Crystal record: Cs2KVF6 (R-3m)

The starting structure is Materials Project mp-558895.

Method
VASP relaxed the atoms and the lattice in PBE+U, with PBE PAW potentials (F, K_sv, V_pv, Cs_sv), a 520 eV cutoff, Gaussian smearing of 0.05 eV, U = 3.25 eV on V d and 4×4×4 k-points along the computed cell's own vectors. r2SCAN was run once at that geometry, with no U, from the same starting spins. The spins are collinear and spin–orbit coupling is left out, so no moment has an orbital part. An atom's moment is the part within a sphere round it, so the atoms' moments needn't add up to the cell's. In a test, such moments on V to Ni lay typically 0.2 to 0.4 μB from measured ordered moments. In a test, a search of spin orders like the one below ended with antiparallel spins for three in four known antiferromagnets, and with parallel ones for seven in eight ferromagnets.

Computing times, on virtual CPUs of a shared Intel Xeon server
Method | k-points | Work | Runs | Total CPU time
PBE+U (VASP) | 4×4×4 | 1 cell of 10 atoms, relaxed | 13 | 4.7 h
r2SCAN (VASP) | 4×4×4 | 1 cell of 10 atoms, fixed geometry | 1 | 65 min
A total includes any relaxation, mostly from another method's geometry, and further runs for band edges, spin states, other properties or references, whose cells and meshes can differ.

The relaxed crystal lies within 0.1 Å of the higher symmetry Fm-3m. In a test of crystals so near a higher symmetry, about one in twenty had stopped over 1 meV per atom short of its minimum. The PBE+U formation energy is against the pure elements, each relaxed by the same method but with no U on V. It includes the fitted corrections of Wang et al. (2021) that the Materials Project uses: −0.462 eV for each F and −1.700 eV for each V. In a test on known compounds, such values lay typically 0.05 eV per atom from measured enthalpies, and over 0.18 in one case of ten. It doesn't show whether the crystal is stable against other compounds.

Structure
The crystal is trigonal, R-3m (No. 166, hexagonal axes), with a = 6.515 Å, c = 16.043 Å. These and the sites are of the conventional cell, and the computed one has 10 atoms.

Element | Site | Position | Spin moment in PBE+U (μB) | Spin moment in r2SCAN (μB)
F | 18h | 0.1895, 0.3789, 0.0948 | 0.00 | 0.01
K | 3a | 0, 0, 0 | 0.00 | 0.00
V | 3b | 0, 0, 1/2 | 1.89 | 1.85
Cs | 6c | 0, 0, 0.2492 | 0.00 | 0.00

Results
Property | Method and value
Net spin moment of the 10-atom cell | PBE+U gives 2.00 μB, r2SCAN gives 2.00 μB
Formation energy | PBE+U gives −3.199 eV/atom
Volume | PBE+U gives 19.66 Å³ per atom

In PBE+U the state given has parallel spins, and a gap at the computed k-points. Its spins started with sizes of 3 μB on V. The crystal was first relaxed from a start with parallel spins, and two other patterns of signs were then tried at that geometry. The first state was taken further. The nearest other had antiparallel spins that cancel, and lay within 1 meV per atom of V of it, above or below. So small a difference leaves the true order open. While the symmetry was kept, the lowest of these states had partly filled d levels and no gap. So it was relaxed again with no symmetry, which lets the d orbitals fill otherwise. That lowered it by 85 meV per atom, and gave the structure and values here. The orders weren't compared again. Any distortions of under 0.02 Å were then averaged out. The crystal started in the space group Fm-3m and ended in R-3m. That change may belong to this one state at 0 K, and need not be seen in a sample.